Computed properties of YSc2P3 (P4/mmm)

YSc2P3 was modelled from YSc2N3 (P4/mmm; itself made from ScN by substitution) by replacing N by P.

The geometry is from r2SCAN (VASP, 520 eV cutoff) under symmetry constraints. Single-point runs followed with PBEsol (GPAW). Values from LDA (Quantum ESPRESSO) and the machine-learned potential PET-MAD-S 1.6 follow a separate relaxation.

Computing times, on virtual CPUs of a shared server
Method | k-points | One run
r2SCAN (VASP) | 9×9×2 | not given
r2SCAN (GPAW) | 9×9×2 | 38 min on 8 CPUs
LDA (Quantum ESPRESSO) | 9×9×2 | not given
PBEsol (GPAW) | 9×9×2 | 9.9 min on 6 CPUs
r2SCAN (Quantum ESPRESSO) | 9×9×2 | not given
HSE06 (VASP) | 5×5×1 | not given
PET-MAD-S 1.6 | n/a | under 1 s on 1 CPU
One run is the wall time to compute the 12-atom cell from scratch, at fixed geometry with those k-points, plus any analysis of its bands, orbitals and charges, which differs between methods.

The density of states is a broadened average over interpolated bands, and can be 20% or more from the value at the Fermi level itself. The formation energy's elemental references include orthorhombic P.

The crystal is tetragonal (P4/mmm). Its primitive cell in POSCAR format:
YSc2P3
1.0
3.8636 0 0
0 3.8636 0
0 0 16.3327
P Sc Y
6 4 2
Direct
0 0 0.1689
0.5 0.5 0.3396
0 0 0.5
0.5 0.5 0.6604
0 0 0.8311
0.5 0.5 0
0 0 0
0 0 0.3375
0.5 0.5 0.5
0 0 0.6625
0.5 0.5 0.1696
0.5 0.5 0.8304

Method | Formation energy (eV/atom) | Volume per atom (Å³) | Bulk modulus (GPa) | Density of states within 0.4 eV of E_F (states/eV per atom)
r2SCAN | −1.720 | 20.32 | n/a | 0.09
LDA | −1.592 | 18.95 | n/a | 0.14
PET-MAD-S 1.6 | −1.729 | 20.30 | 91 | n/a
PBEsol | n/a | n/a | n/a | 0.13

It has no band gap in r2SCAN, and the states at the Fermi level are mainly Sc d and P p.

At 0 K, PET-MAD-S 1.6 finds no imaginary vibration in a supercell of 48 atoms.